Relaxed structures: Ta3Pt

One point defect at a time was put into Ta3Pt: Ta vacancy; Pt vacancy; O interstitial. The perfect cell has 32 atoms. Its lattice was held, and the atoms relaxed.

A neutral Ta vacancy in Ta3Pt (Pm-3n), 32-atom cell, relaxed in r2SCAN:
{"group": "I-4m2", "cell": {"a": 10.328, "c": 10.328}, "sites": [["Pt", "8i", 0, 0.2463, 0.3748], ["Pt", "8i", 0, 0.2465, 0.8746], ["Ta", "2a", 0, 0, 0], ["Ta", "2b", 0, 0, 0.5], ["Ta", "2c", 0, 0.5, 0.25], ["Ta", "4e", 0, 0, 0.25], ["Ta", "4f", 0, 0.5, 0.5139], ["Ta", "16j", 0.1251, 0.254, 0.1247], ["Ta", "16j", 0.1252, 0.2525, 0.6274]]}

A neutral Ta vacancy in Ta3Pt (Pm-3n), 32-atom cell, relaxed in PBEsol:
{"group": "I-4m2", "cell": {"a": 10.271, "c": 10.271}, "sites": [["Pt", "8i", 0, 0.2461, 0.3752], ["Pt", "8i", 0, 0.2465, 0.8743], ["Ta", "2a", 0, 0, 0], ["Ta", "2b", 0, 0, 0.5], ["Ta", "2c", 0, 0.5, 0.25], ["Ta", "4e", 0, 0, 0.2501], ["Ta", "4f", 0, 0.5, 0.5136], ["Ta", "16j", 0.1251, 0.2528, 0.6274], ["Ta", "16j", 0.1252, 0.2541, 0.1248]]}

A neutral Pt vacancy in Ta3Pt (Pm-3n), 32-atom cell, relaxed in r2SCAN:
{"group": "Im-3", "cell": {"a": 10.328}, "sites": [["Pt", "6b", 0, 0, 0.5], ["Pt", "8c", 0.25, 0.25, 0.25], ["Ta", "24g", 0, 0.1258, 0.2439], ["Ta", "24g", 0, 0.3756, 0.2524]]}

A neutral Pt vacancy in Ta3Pt (Pm-3n), 32-atom cell, relaxed in PBEsol:
{"group": "Im-3", "cell": {"a": 10.271}, "sites": [["Pt", "6b", 0, 0, 0.5], ["Pt", "8c", 0.25, 0.25, 0.25], ["Ta", "24g", 0, 0.1257, 0.2443], ["Ta", "24g", 0, 0.3753, 0.2525]]}

A neutral O interstitial in Ta3Pt (Pm-3n), 32-atom cell, relaxed in r2SCAN:
{"group": "I-4m2", "cell": {"a": 10.328, "c": 10.328}, "sites": [["O", "2d", 0, 0.5, 0.75], ["Pt", "8i", 0, 0.2421, 0.8768], ["Pt", "8i", 0, 0.2462, 0.3713], ["Ta", "8g", 0.2498, 0.2498, 0.5], ["Ta", "8h", 0.2497, 0.2503, 0.25], ["Ta", "8i", 0, 0.1223, 0.6243], ["Ta", "8i", 0, 0.1255, 0.1255], ["Ta", "8i", 0, 0.3678, 0.6111], ["Ta", "8i", 0, 0.3752, 0.125]]}

A neutral O interstitial in Ta3Pt (Pm-3n), 32-atom cell, relaxed in PBEsol:
{"group": "I-4m2", "cell": {"a": 10.271, "c": 10.271}, "sites": [["O", "2d", 0, 0.5, 0.75], ["Pt", "8i", 0, 0.2427, 0.8769], ["Pt", "8i", 0, 0.2462, 0.3711], ["Ta", "8g", 0.2495, 0.2495, 0.5], ["Ta", "8h", 0.25, 0.25, 0.75], ["Ta", "8i", 0, 0.1223, 0.6246], ["Ta", "8i", 0, 0.1254, 0.1253], ["Ta", "8i", 0, 0.3678, 0.6107], ["Ta", "8i", 0, 0.3752, 0.1251]]}
